Relaxed structures: Lu4CuIn3

Biaxial strain was applied to Lu4CuIn3 in the (001) plane. Positive strain is tensile. Indices refer to the conventional cell of the ordered crystal (P4/mmm). The atoms and the rest of the lattice relaxed, so that the only stress is the imposed one.

Lu4CuIn3 (P4/mmm), relaxed in PBEsol (VASP):
{"group": "P4/mmm", "cell": {"a": 3.373, "c": 15.911}, "sites": [["Cu", "1c", 0.5, 0.5, 0], ["In", "1d", 0.5, 0.5, 0.5], ["In", "2h", 0.5, 0.5, 0.2351], ["Lu", "2g", 0, 0, 0.1029], ["Lu", "2g", 0, 0, 0.3672]]}

Lu4CuIn3 (P4/mmm), +0.8% biaxial strain in the (001) plane, relaxed in r2SCAN (VASP):
{"group": "P4/mmm", "cell": {"a": 3.436, "c": 15.921}, "sites": [["Cu", "1c", 0.5, 0.5, 0], ["In", "1d", 0.5, 0.5, 0.5], ["In", "2h", 0.5, 0.5, 0.2345], ["Lu", "2g", 0, 0, 0.1024], ["Lu", "2g", 0, 0, 0.3664]]}

Lu4CuIn3 (P4/mmm), +0.8% biaxial strain in the (001) plane, relaxed in PBEsol (VASP):
{"group": "P4/mmm", "cell": {"a": 3.4, "c": 15.761}, "sites": [["Cu", "1c", 0.5, 0.5, 0], ["In", "1d", 0.5, 0.5, 0.5], ["In", "2h", 0.5, 0.5, 0.2351], ["Lu", "2g", 0, 0, 0.1032], ["Lu", "2g", 0, 0, 0.3671]]}

Lu4CuIn3 (P4/mmm), +1.6% biaxial strain in the (001) plane, relaxed in r2SCAN (VASP):
{"group": "P4/mmm", "cell": {"a": 3.464, "c": 15.718}, "sites": [["Cu", "1c", 0.5, 0.5, 0], ["In", "1d", 0.5, 0.5, 0.5], ["In", "2h", 0.5, 0.5, 0.235], ["Lu", "2g", 0, 0, 0.1033], ["Lu", "2g", 0, 0, 0.3671]]}

Lu4CuIn3 (P4/mmm), +1.6% biaxial strain in the (001) plane, relaxed in PBEsol (VASP):
{"group": "P4/mmm", "cell": {"a": 3.427, "c": 15.587}, "sites": [["Cu", "1c", 0.5, 0.5, 0], ["In", "1d", 0.5, 0.5, 0.5], ["In", "2h", 0.5, 0.5, 0.2352], ["Lu", "2g", 0, 0, 0.1037], ["Lu", "2g", 0, 0, 0.3672]]}

Lu4CuIn3 (P4/mmm), +2.4% biaxial strain in the (001) plane, relaxed in r2SCAN (VASP):
{"group": "P4/mmm", "cell": {"a": 3.491, "c": 15.548}, "sites": [["Cu", "1c", 0.5, 0.5, 0], ["In", "1d", 0.5, 0.5, 0.5], ["In", "2h", 0.5, 0.5, 0.2352], ["Lu", "2g", 0, 0, 0.1036], ["Lu", "2g", 0, 0, 0.3673]]}

Lu4CuIn3 (P4/mmm), +2.4% biaxial strain in the (001) plane, relaxed in PBEsol (VASP):
{"group": "P4/mmm", "cell": {"a": 3.454, "c": 15.385}, "sites": [["Cu", "1c", 0.5, 0.5, 0], ["In", "1d", 0.5, 0.5, 0.5], ["In", "2h", 0.5, 0.5, 0.2355], ["Lu", "2g", 0, 0, 0.104], ["Lu", "2g", 0, 0, 0.3672]]}

Lu4CuIn3 (P4/mmm), +2.4% biaxial strain in the (001) plane, other dimensions held, relaxed in r2SCAN (VASP):
{"group": "P4/mmm", "cell": {"a": 3.491, "c": 16.052}, "sites": [["Cu", "1c", 0.5, 0.5, 0], ["In", "1d", 0.5, 0.5, 0.5], ["In", "2h", 0.5, 0.5, 0.2342], ["Lu", "2g", 0, 0, 0.1022], ["Lu", "2g", 0, 0, 0.3661]]}

Lu4CuIn3 (P4/mmm), +2.4% biaxial strain in the (001) plane, other dimensions held, relaxed in PBEsol (VASP):
{"group": "P4/mmm", "cell": {"a": 3.454, "c": 15.911}, "sites": [["Cu", "1c", 0.5, 0.5, 0], ["In", "1d", 0.5, 0.5, 0.5], ["In", "2h", 0.5, 0.5, 0.2347], ["Lu", "2g", 0, 0, 0.1029], ["Lu", "2g", 0, 0, 0.3668]]}
